Relaxed structures: SnCl2F

Hydrostatic pressure was applied to SnCl2F. The atoms and the lattice relaxed at each pressure.

SnCl2F (I4/mmm), unstable to distortion according to a learned potential, relaxed in PBEsol+D3(BJ) (SIESTA):
{"group": "I4/mmm", "cell": {"a": 7.318, "c": 8.6}, "sites": [["Cl", "8h", 0.2369, 0.2369, 0], ["F", "4e", 0, 0, 0.2382], ["Sn", "2a", 0, 0, 0], ["Sn", "2b", 0, 0, 0.5]]}

SnCl2F (I4/mmm), at 2 GPa, relaxed in HSE06 (VASP):
{"group": "I4/mmm", "cell": {"a": 7.302, "c": 8.546}, "sites": [["Cl", "8h", 0.2329, 0.2329, 0], ["F", "4e", 0, 0, 0.2351], ["Sn", "2a", 0, 0, 0], ["Sn", "2b", 0, 0, 0.5]]}

SnCl2F (I4/mmm), at 2 GPa, relaxed in PBEsol (GPAW):
{"group": "I4/mmm", "cell": {"a": 7.225, "c": 8.494}, "sites": [["Cl", "8h", 0.2366, 0.2366, 0], ["F", "4e", 0, 0, 0.2374], ["Sn", "2a", 0, 0, 0], ["Sn", "2b", 0, 0, 0.5]]}

SnCl2F (I4/mmm), at 2 GPa, relaxed in r2SCAN (VASP):
{"group": "I4/mmm", "cell": {"a": 7.279, "c": 8.519}, "sites": [["Cl", "8h", 0.2346, 0.2346, 0], ["F", "4e", 0, 0, 0.2362], ["Sn", "2a", 0, 0, 0], ["Sn", "2b", 0, 0, 0.5]]}

SnCl2F (I4/mmm), at 2 GPa, relaxed in PBEsol+D3(BJ) (SIESTA):
{"group": "I4/mmm", "cell": {"a": 7.212, "c": 8.499}, "sites": [["Cl", "8h", 0.2387, 0.2387, 0], ["F", "4e", 0, 0, 0.2394], ["Sn", "2a", 0, 0, 0], ["Sn", "2b", 0, 0, 0.5]]}

SnCl2F (I4/mmm), at 4 GPa, relaxed in HSE06 (VASP):
{"group": "I4/mmm", "cell": {"a": 7.198, "c": 8.449}, "sites": [["Cl", "8h", 0.2348, 0.2348, 0], ["F", "4e", 0, 0, 0.2363], ["Sn", "2a", 0, 0, 0], ["Sn", "2b", 0, 0, 0.5]]}

SnCl2F (I4/mmm), at 4 GPa, relaxed in PBEsol (GPAW):
{"group": "I4/mmm", "cell": {"a": 7.129, "c": 8.397}, "sites": [["Cl", "8h", 0.2384, 0.2384, 0], ["F", "4e", 0, 0, 0.2388], ["Sn", "2a", 0, 0, 0], ["Sn", "2b", 0, 0, 0.5]]}

SnCl2F (I4/mmm), at 4 GPa, relaxed in r2SCAN (VASP):
{"group": "I4/mmm", "cell": {"a": 7.179, "c": 8.424}, "sites": [["Cl", "8h", 0.2365, 0.2365, 0], ["F", "4e", 0, 0, 0.2375], ["Sn", "2a", 0, 0, 0], ["Sn", "2b", 0, 0, 0.5]]}

SnCl2F (I4/mmm), at 4 GPa, relaxed in PBEsol+D3(BJ) (SIESTA):
{"group": "I4/mmm", "cell": {"a": 7.125, "c": 8.411}, "sites": [["Cl", "8h", 0.24, 0.24, 0], ["F", "4e", 0, 0, 0.2405], ["Sn", "2a", 0, 0, 0], ["Sn", "2b", 0, 0, 0.5]]}

SnCl2F (I4/mmm), at 6 GPa, relaxed in HSE06 (VASP):
{"group": "I4/mmm", "cell": {"a": 7.113, "c": 8.366}, "sites": [["Cl", "8h", 0.2363, 0.2363, 0], ["F", "4e", 0, 0, 0.2373], ["Sn", "2a", 0, 0, 0], ["Sn", "2b", 0, 0, 0.5]]}

SnCl2F (I4/mmm), at 6 GPa, relaxed in PBEsol (GPAW):
{"group": "I4/mmm", "cell": {"a": 7.049, "c": 8.314}, "sites": [["Cl", "8h", 0.2398, 0.2398, 0], ["F", "4e", 0, 0, 0.2399], ["Sn", "2a", 0, 0, 0], ["Sn", "2b", 0, 0, 0.5]]}

SnCl2F (I4/mmm), at 6 GPa, relaxed in r2SCAN (VASP):
{"group": "I4/mmm", "cell": {"a": 7.097, "c": 8.343}, "sites": [["Cl", "8h", 0.2379, 0.2379, 0], ["F", "4e", 0, 0, 0.2385], ["Sn", "2a", 0, 0, 0], ["Sn", "2b", 0, 0, 0.5]]}
